TiPSe (Immm)

The starting structure is a calculated one from the Alexandria database (agm002179130).

Method
We optimised the atoms and lattice with plane-wave r2SCAN in our DFT code, keeping the symmetry. For comparison we relaxed it with PBEsol (our DFT code) and the machine-learned potential PET-OMAD-S.

Computing times, on virtual CPUs of a shared AMD EPYC server
Method | k-points | One run
r2SCAN (our DFT code) | 12×12×12 | 1.8 min on 2 CPUs
r2SCAN (VASP) | 12×12×12 | not given
PBEsol (our DFT code) | 12×12×12 | 72 s on 1 CPU
v2-sregTM (VASP) | 12×12×12 | not given
r2SCAN+SOC (our DFT code) | 12×12×12 | 4 min on 2 CPUs
HSE06 (our DFT code) | 11×11×11 | 2.5 min on 16 CPUs
PET-OMAD-S | n/a | under 1 s on 1 CPU
One run is the wall time to compute the 6-atom cell from scratch, at fixed geometry with those k-points, plus any analysis of its bands, orbitals and charges, which differs between methods.

The formation energy's elemental references include orthorhombic P. The density of states is a broadened average over interpolated bands, and can be 20% or more from the value at the Fermi level itself.

Structure
The crystal is orthorhombic (Immm). Its primitive cell in POSCAR format:
TiPSe
1.0
-3.4007 0 0
0 4.8524 0
1.7004 -2.4262 -6.0528
P Ti Se
2 2 2
Direct
0 0.2361 0
0 0.7639 0
0.6235 0.6235 0.247
0.3765 0.3765 0.753
0.2882 0.7882 0.5764
0.7118 0.2118 0.4236

Stability
At 0 K, PBEsol finds no imaginary vibration at the zone centre.

Properties
Property | Method and value
Formation energy (eV/atom) | r2SCAN gives −1.056, PBEsol gives −1.061, PET-OMAD-S gives −1.014
Volume per atom (Å³) | r2SCAN gives 16.65, PBEsol gives 16.04, PET-OMAD-S gives 16.08
Bulk modulus (GPa) | PBEsol gives 125, PET-OMAD-S gives 108
Density of states at E_F (states/eV per atom) | r2SCAN gives 0.17, PBEsol gives 0.15
Shear modulus (GPa) | PBEsol gives 94, PET-OMAD-S gives 77
Debye temperature from elasticity (K) | PBEsol gives 540, PET-OMAD-S gives 489
Highest phonon at Γ (cm⁻¹) | PBEsol gives 401, PET-OMAD-S gives 361

It has no band gap in r2SCAN, and the states at the Fermi level are mainly Ti d and Se p. It has none in HSE06 either.